Relaxed structures: Ga3Al3PSb5

In Ga3Al3PSb5, every Ga atom was replaced by B or In. Each began in the structure of Ga3Al3PSb5, and the atoms and the lattice relaxed within its symmetry.

In3Al3PSb5 (P3m1), held on the lattice of Ga3Al3PSb5, relaxed in LDA (VASP):
{"group": "P3m1", "cell": {"a": 4.229, "c": 20.765}, "sites": [["Al", "1a", 0, 0, 0.0073], ["Al", "1a", 0, 0, 0.5017], ["Al", "1c", "2/3", "1/3", 0.8439], ["In", "1b", "1/3", "2/3", 0.1479], ["In", "1b", "1/3", "2/3", 0.6702], ["In", "1c", "2/3", "1/3", 0.3277], ["P", "1b", "1/3", "2/3", 0.029], ["Sb", "1a", 0, 0, 0.3786], ["Sb", "1a", 0, 0, 0.8832], ["Sb", "1b", "1/3", "2/3", 0.5406], ["Sb", "1c", "2/3", "1/3", 0.1991], ["Sb", "1c", "2/3", "1/3", 0.7209]]}
